Relaxed structures: Cu2HgSiS4

In Cu2HgSiS4, a fraction x of the S atoms was replaced by Se. Every composition used one cell of 8 atoms with 4 of these sites, and the atoms and the lattice relaxed.

Cu2HgSiS4 (I-42m), relaxed in GAM (VASP):
{"group": "I-42m", "cell": {"a": 5.584, "c": 10.567}, "sites": [["Cu", "4d", 0, 0.5, 0.25], ["Hg", "2a", 0, 0, 0], ["S", "8i", 0.2113, 0.2113, 0.6262], ["Si", "2b", 0, 0, 0.5]]}

Cu2HgSiS4 (I-42m), relaxed in HISS (our DFT code):
{"group": "I-42m", "cell": {"a": 5.441, "c": 10.426}, "sites": [["Cu", "4d", 0, 0.5, 0.25], ["Hg", "2a", 0, 0, 0], ["S", "8i", 0.2172, 0.2172, 0.6265], ["Si", "2b", 0, 0, 0.5]]}

Cu2HgSiS4 (I-42m), relaxed in PBEsol+D3 (SIESTA):
{"group": "I-42m", "cell": {"a": 5.408, "c": 10.199}, "sites": [["Cu", "4d", 0, 0.5, 0.25], ["Hg", "2a", 0, 0, 0], ["S", "8i", 0.2195, 0.2195, 0.6327], ["Si", "2b", 0, 0, 0.5]]}

Cu2HgSiSeS3 (Cm), relaxed in GAM (VASP):
{"group": "Cm", "cell": {"a": 8.018, "b": 8.063, "c": 6.648, "beta": 126.32}, "sites": [["Cu", "4b", 0.0096, 0.2664, 0.5115], ["Hg", "2a", 0.0058, 0, 0.0103], ["S", "2a", 0.4084, 0, 0.2414], ["S", "4b", 0.3709, 0.2109, 0.7419], ["Se", "2a", 0.341, 0.5, 0.2602], ["Si", "2a", 0.4837, 0, 0.9814]]}

Cu2HgSiSe2S2 (Fmm2), relaxed in GAM (VASP):
{"group": "Fmm2", "cell": {"a": 8.15, "b": 8.253, "c": 10.862}, "sites": [["Cu", "8b", 0.25, 0.25, 0.2623], ["Hg", "4a", 0, 0, 0.0101], ["S", "8c", 0, 0.2097, 0.3679], ["Se", "8d", 0.2113, 0, 0.6242], ["Si", "4a", 0, 0, 0.4812]]}

Cu2HgSiSe2S2 (Fmm2), relaxed in HISS (our DFT code):
{"group": "Fmm2", "cell": {"a": 7.849, "b": 7.938, "c": 10.72}, "sites": [["Cu", "8b", 0.25, 0.25, 0.2396], ["Hg", "4a", 0, 0, 0.0004], ["S", "8d", 0.2173, 0, 0.6301], ["Se", "8c", 0, 0.2198, 0.3748], ["Si", "4a", 0, 0, 0.5107]]}

Cu2HgSiSe3S (Cm), relaxed in GAM (VASP):
{"group": "Cm", "cell": {"a": 8.325, "b": 8.275, "c": 6.881, "beta": 126.62}, "sites": [["Cu", "4b", 0.0001, 0.268, 0.4875], ["Hg", "2a", 0.4852, 0.5, 0.9899], ["S", "2a", 0.4119, 0, 0.2498], ["Se", "2a", 0.3483, 0.5, 0.2728], ["Se", "4b", 0.3762, 0.2134, 0.7469], ["Si", "2a", 0.002, 0.5, 0.0186]]}

Cu2HgSiSe4 (I-42m), relaxed in GAM (VASP):
{"group": "I-42m", "cell": {"a": 5.945, "c": 11.233}, "sites": [["Cu", "4d", 0, 0.5, 0.25], ["Hg", "2a", 0, 0, 0], ["Se", "8i", 0.215, 0.215, 0.6288], ["Si", "2b", 0, 0, 0.5]]}

Cu2HgSiSe4 (I-42m), relaxed in PBEsol+D3 (SIESTA):
{"group": "I-42m", "cell": {"a": 5.735, "c": 10.77}, "sites": [["Cu", "4d", 0, 0.5, 0.25], ["Hg", "2a", 0, 0, 0], ["Se", "8i", 0.2237, 0.2237, 0.6338], ["Si", "2b", 0, 0, 0.5]]}
